Relaxed structures: Ag4Zn2SnSiO8

Biaxial strain was applied to Ag4Zn2SnSiO8 in the (100) plane. Positive strain is tensile. Indices refer to the conventional cell of the ordered crystal (P1). The atoms and the rest of the lattice relaxed, so that the only stress is the imposed one.

Ag4Zn2SnSiO8 (P1), -0.8% biaxial strain in the (100) plane, relaxed in HSE06 (VASP):
16
Lattice="-0.1339 0.0661 -5.6227 0.2048 -5.6305 -0.0533 -6.9859 -0.1969 5.727" pbc="T T T"
Ag -0.115 -0.871 -5.601
O -1.437 -3.961 -4.052
Zn -0.006 -4.546 -2.855
Ag -3.316 -4.515 -2.732
Ag -1.833 -1.904 -2.706
O -0.298 -4.358 -0.906
O -5.036 -1.722 -0.762
O -2.898 -4.805 -0.426
O -1.91 -2.302 -0.384
Ag -5.172 -4.077 0.026
Si -1.599 -3.873 -0.027
Zn -3.384 -1.08 0.085
O -3.653 -1.14 2.022
O -5.345 -3.776 2.404
O -6.853 -0.991 2.485
Sn -5.191 -1.903 2.932

Ag4Zn2SnSiO8 (P1), -0.8% biaxial strain in the (100) plane, relaxed in PBEsol (VASP):
16
Lattice="-0.2203 0.1147 -5.549 0.3022 -5.5772 -0.0025 -6.7928 -0.116 5.5419" pbc="T T T"
O -1.446 -3.867 -3.921
Zn -0.001 -4.508 -2.808
Ag -3.416 -4.295 -2.633
Ag -1.969 -1.849 -2.606
O -0.14 -4.273 -0.859
O -4.936 -1.704 -0.78
O -2.74 -4.717 -0.459
O -1.745 -2.197 -0.335
Ag -4.943 -4.058 -0.184
Si -1.455 -3.785 0.016
Zn -3.283 -1.034 0.015
Ag -6.875 -0.825 0.07
O -3.508 -0.984 1.949
O -5.19 -3.669 2.131
O -6.775 -0.938 2.403
Sn -5.063 -1.82 2.819

Ag4Zn2SnSiO8 (P1), -0.8% biaxial strain in the (100) plane, relaxed in r2SCAN (VASP):
16
Lattice="-0.1923 0.0998 -5.577 0.2749 -5.5862 -0.0182 -6.9077 -0.1401 5.608" pbc="T T T"
O -1.434 -3.903 -3.977
Zn -0.004 -4.507 -2.822
Ag -3.386 -4.341 -2.672
Ag -1.94 -1.836 -2.654
O -0.204 -4.275 -0.88
O -4.99 -1.694 -0.779
O -2.796 -4.743 -0.438
O -1.826 -2.236 -0.336
Ag -5.05 -4.083 -0.115
Si -1.511 -3.811 0.002
Zn -3.335 -1.051 0.041
Ag -7.009 -0.911 0.082
O -3.606 -1.034 1.968
O -5.285 -3.703 2.24
O -6.841 -0.946 2.449
Sn -5.149 -1.844 2.86

Ag4Zn2SnSiO8 (P1), -1.6% biaxial strain in the (100) plane, relaxed in HSE06 (VASP):
16
Lattice="-0.1348 0.0593 -5.6732 0.203 -5.5849 -0.0583 -6.9273 -0.1894 5.7735" pbc="T T T"
O -1.42 -3.931 -4.117
Zn -0.018 -4.518 -2.884
Ag -3.261 -4.502 -2.748
Ag -1.839 -1.901 -2.712
O -0.295 -4.322 -0.933
O -4.992 -1.708 -0.794
O -2.89 -4.748 -0.441
O -1.881 -2.259 -0.396
Ag -5.15 -4.037 0.048
Si -1.584 -3.832 -0.039
Ag -7.017 -1.052 0.148
Zn -3.363 -1.062 0.083
O -3.628 -1.13 2.017
O -5.288 -3.764 2.422
O -6.813 -0.996 2.5
Sn -5.148 -1.895 2.955

Ag4Zn2SnSiO8 (P1), -1.6% biaxial strain in the (100) plane, relaxed in PBEsol (VASP):
16
Lattice="-0.2241 0.1087 -5.6082 0.2994 -5.532 -0.0077 -6.7322 -0.1102 5.5953" pbc="T T T"
O -1.431 -3.832 -3.995
Zn -0.019 -4.469 -2.84
Ag -3.372 -4.283 -2.648
Ag -1.964 -1.84 -2.615
O -0.138 -4.242 -0.889
O -4.902 -1.684 -0.814
O -2.73 -4.669 -0.47
O -1.724 -2.162 -0.355
Ag -4.917 -4.016 -0.177
Si -1.438 -3.748 0.003
Zn -3.268 -1.024 0.019
Ag -6.806 -0.825 0.1
O -3.472 -0.979 1.949
O -5.134 -3.652 2.145
O -6.727 -0.934 2.418
Sn -5.016 -1.81 2.845

Ag4Zn2SnSiO8 (P1), -1.6% biaxial strain in the (100) plane, relaxed in r2SCAN (VASP):
16
Lattice="-0.1916 0.0898 -5.6389 0.2724 -5.5409 -0.0272 -6.8509 -0.13 5.6691" pbc="T T T"
O -1.408 -3.868 -4.058
Zn -0.02 -4.485 -2.856
Ag -3.312 -4.344 -2.696
Ag -1.945 -1.828 -2.66
O -0.209 -4.242 -0.915
O -4.948 -1.674 -0.819
O -2.796 -4.678 -0.445
O -1.801 -2.189 -0.353
Ag -5.035 -4.032 -0.09
Si -1.497 -3.765 -0.012
Zn -3.32 -1.027 0.04
Ag -6.924 -0.906 0.11
O -3.582 -1.033 1.962
O -5.224 -3.701 2.274
O -6.801 -0.953 2.467
Sn -5.107 -1.84 2.885

Ag4Zn2SnSiO8 (P1), -2.4% biaxial strain in the (100) plane, relaxed in HSE06 (VASP):
16
Lattice="-0.1328 0.0506 -5.7254 0.201 -5.5391 -0.0657 -6.8715 -0.18 5.8256" pbc="T T T"
O -1.401 -3.903 -4.184
Zn -0.032 -4.489 -2.912
Ag -3.197 -4.493 -2.767
Ag -1.846 -1.892 -2.716
O -0.293 -4.288 -0.959
O -4.948 -1.694 -0.827
O -2.885 -4.689 -0.456
O -1.852 -2.216 -0.409
Si -1.569 -3.79 -0.052
Ag -5.126 -3.993 0.076
Zn -3.342 -1.045 0.081
Ag -6.929 -1.041 0.175
O -3.605 -1.121 2.011
O -5.233 -3.755 2.446
O -6.776 -0.999 2.518
Sn -5.108 -1.885 2.977

Ag4Zn2SnSiO8 (P1), -2.4% biaxial strain in the (100) plane, relaxed in PBEsol (VASP):
16
Lattice="-0.2268 0.1006 -5.6699 0.2965 -5.4867 -0.0152 -6.6725 -0.1024 5.6532" pbc="T T T"
O -1.415 -3.793 -4.073
Zn -0.038 -4.431 -2.873
Ag -3.317 -4.282 -2.662
Ag -1.962 -1.829 -2.627
O -0.137 -4.215 -0.921
O -4.867 -1.66 -0.853
O -2.724 -4.618 -0.479
O -1.702 -2.126 -0.382
Ag -4.894 -3.967 -0.161
Si -1.422 -3.71 -0.012
Zn -3.253 -1.014 0.019
Ag -6.735 -0.826 0.135
O -3.44 -0.975 1.944
O -5.075 -3.639 2.17
O -6.68 -0.93 2.436
Sn -4.969 -1.799 2.869

Ag4Zn2SnSiO8 (P1), -2.4% biaxial strain in the (100) plane, relaxed in r2SCAN (VASP):
16
Lattice="-0.1821 0.073 -5.7045 0.2698 -5.4956 -0.0434 -6.8027 -0.1132 5.745" pbc="T T T"
O -1.372 -3.837 -4.15
Zn -0.026 -4.464 -2.9
Ag -3.209 -4.363 -2.728
Ag -1.945 -1.819 -2.671
O -0.217 -4.211 -0.958
O -4.911 -1.651 -0.853
O -2.802 -4.615 -0.456
O -1.778 -2.143 -0.377
Ag -5.026 -3.967 -0.034
Si -1.487 -3.721 -0.036
Zn -3.306 -1.01 0.04
Ag -6.844 -0.896 0.147
O -3.565 -1.033 1.958
O -5.157 -3.699 2.333
O -6.765 -0.956 2.49
Sn -5.07 -1.832 2.921

Ag4Zn2SnSiO8 (P1), -2.4% biaxial strain in the (100) plane, other dimensions held, relaxed in HSE06 (VASP):
16
Lattice="-0.1309 0.0658 -5.5696 0.2016 -5.5397 -0.0514 -6.8744 -0.1943 5.6718" pbc="T T T"
O -1.413 -3.882 -4.003
Zn -0.011 -4.487 -2.822
Ag -3.253 -4.432 -2.689
Ag -1.847 -1.865 -2.658
O -0.265 -4.274 -0.895
O -4.957 -1.719 -0.754
O -2.854 -4.708 -0.431
O -1.856 -2.227 -0.377
Ag -5.077 -4.055 0.011
Si -1.56 -3.791 -0.023
Zn -3.335 -1.05 0.078
Ag -6.962 -1.041 0.138
O -3.61 -1.094 1.992
O -5.248 -3.753 2.35
O -6.78 -1.005 2.463
Sn -5.117 -1.896 2.897

Ag4Zn2SnSiO8 (P1), -2.4% biaxial strain in the (100) plane, other dimensions held, relaxed in PBEsol (VASP):
16
Lattice="-0.2102 0.1158 -5.4927 0.2975 -5.4874 0.0002 -6.6902 -0.1169 5.4934" pbc="T T T"
O -1.433 -3.797 -3.857
Zn -0.013 -4.446 -2.753
Ag -3.375 -4.209 -2.621
Ag -1.993 -1.79 -2.541
O -0.076 -4.173 -0.829
O -4.871 -1.703 -0.762
O -2.651 -4.646 -0.493
O -1.687 -2.133 -0.315
Ag -4.801 -4.026 -0.194
Si -1.399 -3.711 0.029
Zn -3.238 -1.018 0.004
Ag -6.746 -0.801 0.11
O -3.481 -0.944 1.914
O -5.132 -3.636 2.06
O -6.719 -0.953 2.411
Sn -5.002 -1.815 2.791

Ag4Zn2SnSiO8 (P1), -2.4% biaxial strain in the (100) plane, other dimensions held, relaxed in r2SCAN (VASP):
16
Lattice="-0.1849 0.1022 -5.5189 0.2706 -5.4961 -0.0139 -6.8009 -0.1417 5.5537" pbc="T T T"
O -1.413 -3.818 -3.904
Zn -0.017 -4.457 -2.763
Ag -3.341 -4.263 -2.635
Ag -1.985 -1.778 -2.588
O -0.142 -4.173 -0.846
O -4.913 -1.696 -0.779
O -2.713 -4.654 -0.453
O -1.762 -2.159 -0.314
Ag -4.915 -4.051 -0.137
Si -1.452 -3.724 0.022
Zn -3.288 -1.022 0.02
Ag -6.858 -0.885 0.112
O -3.591 -0.993 1.922
O -5.211 -3.692 2.168
O -6.792 -0.974 2.449
Sn -5.093 -1.851 2.815
